Relaxed structures: TlBiSe2

Biaxial strain was applied to TlBiSe2 in the (0001) plane. Positive strain is tensile. Indices refer to the conventional cell of the ordered crystal (R-3m). The atoms and the rest of the lattice relaxed, so that the only stress is the imposed one.

TlBiSe2 (R-3m), -2.4% biaxial strain in the (0001) plane, relaxed in PBEsol (VASP):
{"group": "R-3m", "cell": {"a": 4.139, "c": 22.797}, "sites": [["Bi", "3a", 0, 0, 0], ["Se", "6c", 0, 0, 0.259], ["Tl", "3b", 0, 0, 0.5]]}

TlBiSe2 (R-3m), -1.2% biaxial strain in the (0001) plane, relaxed in PBEsol (VASP):
{"group": "R-3m", "cell": {"a": 4.19, "c": 22.484}, "sites": [["Bi", "3a", 0, 0, 0], ["Se", "6c", 0, 0, 0.259], ["Tl", "3b", 0, 0, 0.5]]}

TlBiSe2 (R-3m), +1.2% biaxial strain in the (0001) plane, relaxed in PBEsol (VASP):
{"group": "R-3m", "cell": {"a": 4.291, "c": 21.871}, "sites": [["Bi", "3a", 0, 0, 0], ["Se", "6c", 0, 0, 0.2592], ["Tl", "3b", 0, 0, 0.5]]}

TlBiSe2 (R-3m), +2.4% biaxial strain in the (0001) plane, relaxed in PBEsol (VASP):
{"group": "R-3m", "cell": {"a": 4.342, "c": 21.556}, "sites": [["Bi", "3a", 0, 0, 0], ["Se", "6c", 0, 0, 0.2592], ["Tl", "3b", 0, 0, 0.5]]}

TlBiSe2 (R-3m), +2.4% biaxial strain in the (0001) plane, other dimensions held, relaxed in PBEsol (VASP):
{"group": "R-3m", "cell": {"a": 4.342, "c": 22.179}, "sites": [["Bi", "3a", 0, 0, 0], ["Se", "6c", 0, 0, 0.2605], ["Tl", "3b", 0, 0, 0.5]]}
